Trigonal Co3AuSi6 from first principles

The starting structure is that of Ni3AuSi6 (R-3m), with Ni replaced by Co.

Method
VASP relaxed the atoms and the lattice in PBE, with PBE PAW potentials (Si, Co, Au), a 520 eV cutoff, Gaussian smearing of 0.1 eV and 8×8×8 k-points along the computed cell's own vectors. The spins are collinear and spin–orbit coupling is left out, so no moment has an orbital part. An atom's moment is the part within a sphere round it, so the atoms' moments needn't add up to the cell's.

Computing times, on virtual CPUs of a shared Intel Xeon server
Method | k-points | Work | Runs | Total CPU time
PBE (VASP) | 8×8×8 | 1 cell of 10 atoms, relaxed | 7 | 6.5 h
A total includes any relaxation, mostly from another method's geometry, and further runs for band edges, spin states, other properties or references, whose cells and meshes can differ.

The PBE formation energy is against the pure elements, each relaxed by the same method, and has no fitted corrections. In a test on known compounds, such values lay typically 0.05 eV per atom from measured enthalpies, and over 0.18 in one case of ten. It doesn't show whether the crystal is stable against other compounds.

Structure
The crystal is trigonal (R-3m). Its 10-atom cell in fractional coordinates:
a, b, c = 3.705, 3.705, 11.749 Å; α, β, γ = 90°, 99.07°, 120°
Si 0.5677 0.2839 0.8516
Si 0.4323 0.7161 0.1484
Si 0.8658 0.4329 0.2988
Si 0.1342 0.5671 0.7012
Si 0.2825 0.1413 0.4238
Si 0.7175 0.8587 0.5762
Co 0 0.5 0.5
Co 0.1486 0.0743 0.2228
Co 0.8514 0.9257 0.7772
Au 0 0 0

Spin moments in μB, in the same order of atoms:
PBE: 0.00 0.00 0.00 0.00 0.00 0.00 0.00 0.00 0.00 0.00

Results
Net spin moment of the 10-atom cell: PBE gives 0.00 μB
Formation energy: PBE gives −0.383 eV/atom
Volume: PBE gives 13.74 Å³ per atom

In PBE the state given has no atom with a moment of 0.1 μB or more, and no gap or one of under 0.1 eV. Its spins started with sizes of 2.5 μB on Co. The crystal was first relaxed from a start with parallel spins, and two other patterns of signs were then tried at that geometry. Both ended with much the same moments as the first. An order that wasn't tried may lie lower. The relaxation kept the symmetry of the atoms and their starting spins. Any distortions of under 0.02 Å were then averaged out.